Relaxed structures: HfSSe

Sheets with different numbers of (0001) layers were taken from layered HfSSe, stacked as in the bulk. Indices refer to the conventional cell of the ordered crystal (R3m). Each sheet stands free in vacuum, and its atoms and in-plane lattice relaxed.

HfSSe (R3m), relaxed in PBE+D3(BJ) (VASP):
{"group": "R3m", "cell": {"a": 3.562, "c": 18.556}, "sites": [["Hf", "3a", 0, 0, 0.9954], ["S", "3a", 0, 0, 0.248], ["Se", "3a", 0, 0, 0.4226]]}

A sheet of HfSSe (R3m), 1 layer, relaxed in PBE+D3(BJ) (VASP):
3
Lattice="3.5708 0 0 -1.7854 3.0924 0 0 0 16.2465" pbc="T T F"
S 0 2.062 6.5
Hf 0 0 8.006
Se 0 2.062 9.745

A sheet of HfSSe (R3m), 2 layers, relaxed in PBE+D3(BJ) (VASP):
6
Lattice="3.5666 0 0 -1.7833 3.0887 0 0 0 22.4312" pbc="T T F"
S 0 2.059 6.484
Hf 0 0 7.991
Se 0 2.059 9.728
S 0 0 12.701
Hf 1.783 1.03 14.206
Se 0 0 15.946

A sheet of HfSSe (R3m), 3 layers, relaxed in PBE+D3(BJ) (VASP):
9
Lattice="3.565 0 0 -1.7825 3.0874 0 0 0 28.616" pbc="T T F"
S 0 2.058 6.47
Hf 0 0 7.978
Se 0 2.058 9.715
S 0 0 12.686
Hf 1.783 1.029 14.191
Se 0 0 15.927
S 1.783 1.029 18.9
Hf 0 2.058 20.405
Se 1.783 1.029 22.146

A sheet of HfSSe (R3m), 4 layers, relaxed in PBE+D3(BJ) (VASP):
12
Lattice="3.5643 0 0 -1.7822 3.0868 0 0 0 34.8008" pbc="T T F"
S 0 2.058 6.464
Hf 0 0 7.971
Se 0 2.058 9.708
S 0 0 12.676
Hf 1.782 1.029 14.181
Se 0 0 15.917
S 1.782 1.029 18.88
Hf 0 2.058 20.384
Se 1.782 1.029 22.121
S 0 2.058 25.092
Hf 0 0 26.598
Se 0 2.058 28.338
